Relaxed structures: In2Si2O7

In In2Si2O7, a fraction x of the In atoms was replaced by Sc. Every composition used one cell of 11 atoms with 2 of these sites, and the atoms and the lattice relaxed.

ScInSi2O7 (C2), relaxed in LDA (VASP):
{"group": "C2", "cell": {"a": 6.512, "b": 8.499, "c": 4.688, "beta": 102.52}, "sites": [["In", "2a", 0, 0.3055, 0], ["O", "2b", 0, 0.0079, 0.5], ["O", "4c", 0.104, 0.5021, 0.2801], ["O", "4c", 0.2304, 0.8398, 0.2176], ["O", "4c", 0.243, 0.1566, 0.2126], ["Sc", "2a", 0, 0.6897, 0], ["Si", "4c", 0.225, 0.9999, 0.4094]]}
